Relaxed structures: Sc5AsS4

In Sc5AsS4, every S atom was replaced by O or Te. Each began in the structure of Sc5AsS4, and the atoms and the lattice relaxed within its symmetry.

Sc5AsS4 (Immm), relaxed in PBEsol (our DFT code):
{"group": "Immm", "cell": {"a": 3.685, "b": 5.2, "c": 18.373}, "sites": [["As", "2d", 0, 0.5, 0], ["S", "4j", 0, 0.5, 0.2019], ["S", "4j", 0, 0.5, 0.3993], ["Sc", "2a", 0, 0, 0], ["Sc", "4i", 0, 0, 0.1998], ["Sc", "4i", 0, 0, 0.3966]]}

Sc5AsS4 (Immm), relaxed in r2SCAN+SOC (our DFT code):
{"group": "Immm", "cell": {"a": 3.73, "b": 5.262, "c": 18.599}, "sites": [["As", "2d", 0, 0.5, 0], ["S", "4j", 0, 0.5, 0.2016], ["S", "4j", 0, 0.5, 0.3989], ["Sc", "2a", 0, 0, 0], ["Sc", "4i", 0, 0, 0.2001], ["Sc", "4i", 0, 0, 0.3976]]}

Sc5AsS4 (Immm), relaxed in SCAN+rVV10 (VASP):
{"group": "Immm", "cell": {"a": 3.719, "b": 5.25, "c": 18.576}, "sites": [["As", "2d", 0, 0.5, 0], ["S", "4j", 0, 0.5, 0.2011], ["S", "4j", 0, 0.5, 0.3985], ["Sc", "2a", 0, 0, 0], ["Sc", "4i", 0, 0, 0.2011], ["Sc", "4i", 0, 0, 0.3976]]}

Sc5AsS4 (Immm), relaxed in HSE06 (our DFT code):
{"group": "Immm", "cell": {"a": 3.716, "b": 5.241, "c": 18.517}, "sites": [["As", "2d", 0, 0.5, 0], ["S", "4j", 0, 0.5, 0.2016], ["S", "4j", 0, 0.5, 0.399], ["Sc", "2a", 0, 0, 0], ["Sc", "4i", 0, 0, 0.2001], ["Sc", "4i", 0, 0, 0.3971]]}

Sc5AsS4 (Immm), relaxed in LDA (CP2K):
{"group": "Immm", "cell": {"a": 3.645, "b": 5.146, "c": 18.186}, "sites": [["As", "2d", 0, 0.5, 0], ["S", "4j", 0, 0.5, 0.2018], ["S", "4j", 0, 0.5, 0.3993], ["Sc", "2a", 0, 0, 0], ["Sc", "4i", 0, 0, 0.1999], ["Sc", "4i", 0, 0, 0.3965]]}

Sc5AsO4 (Immm), unstable to distortion according to a learned potential, relaxed in PBEsol (our DFT code):
{"group": "Immm", "cell": {"a": 3.243, "b": 4.771, "c": 16.375}, "sites": [["As", "2d", 0, 0.5, 0], ["O", "4j", 0, 0.5, 0.2083], ["O", "4j", 0, 0.5, 0.3931], ["Sc", "2a", 0, 0, 0], ["Sc", "4i", 0, 0, 0.1984], ["Sc", "4i", 0, 0, 0.3819]]}

Sc5AsO4 (Immm), unstable to distortion according to a learned potential, relaxed in HSE06 (our DFT code):
{"group": "Immm", "cell": {"a": 3.267, "b": 4.795, "c": 16.485}, "sites": [["As", "2d", 0, 0.5, 0], ["O", "4j", 0, 0.5, 0.2079], ["O", "4j", 0, 0.5, 0.3911], ["Sc", "2a", 0, 0, 0], ["Sc", "4i", 0, 0, 0.1989], ["Sc", "4i", 0, 0, 0.3828]]}

Sc5AsTe4 (Immm), relaxed in PBEsol (our DFT code):
{"group": "Immm", "cell": {"a": 4.008, "b": 5.709, "c": 20.55}, "sites": [["As", "2d", 0, 0.5, 0], ["Sc", "2a", 0, 0, 0], ["Sc", "4i", 0, 0, 0.207], ["Sc", "4i", 0, 0, 0.4157], ["Te", "4j", 0, 0.5, 0.1917], ["Te", "4j", 0, 0.5, 0.3971]]}

Sc5AsTe4 (Immm), relaxed in r2SCAN+SOC (our DFT code):
{"group": "Immm", "cell": {"a": 4.073, "b": 5.787, "c": 20.794}, "sites": [["As", "2d", 0, 0.5, 0], ["Sc", "2a", 0, 0, 0], ["Sc", "4i", 0, 0, 0.2062], ["Sc", "4i", 0, 0, 0.4164], ["Te", "4j", 0, 0.5, 0.1928], ["Te", "4j", 0, 0.5, 0.3976]]}

Sc5AsTe4 (Immm), relaxed in SCAN+rVV10 (VASP):
{"group": "Immm", "cell": {"a": 4.052, "b": 5.77, "c": 20.746}, "sites": [["As", "2d", 0, 0.5, 0], ["Sc", "2a", 0, 0, 0], ["Sc", "4i", 0, 0, 0.2062], ["Sc", "4i", 0, 0, 0.4158], ["Te", "4j", 0, 0.5, 0.1925], ["Te", "4j", 0, 0.5, 0.3974]]}

Sc5AsTe4 (Immm), relaxed in HSE06 (our DFT code):
{"group": "Immm", "cell": {"a": 4.047, "b": 5.743, "c": 20.779}, "sites": [["As", "2d", 0, 0.5, 0], ["Sc", "2a", 0, 0, 0], ["Sc", "4i", 0, 0, 0.2082], ["Sc", "4i", 0, 0, 0.4168], ["Te", "4j", 0, 0.5, 0.1915], ["Te", "4j", 0, 0.5, 0.3967]]}

Sc5AsTe4 (Immm), relaxed in LDA (CP2K):
{"group": "Immm", "cell": {"a": 3.983, "b": 5.668, "c": 20.318}, "sites": [["As", "2d", 0, 0.5, 0], ["Sc", "2a", 0, 0, 0], ["Sc", "4i", 0, 0, 0.206], ["Sc", "4i", 0, 0, 0.4153], ["Te", "4j", 0, 0.5, 0.1924], ["Te", "4j", 0, 0.5, 0.3976]]}
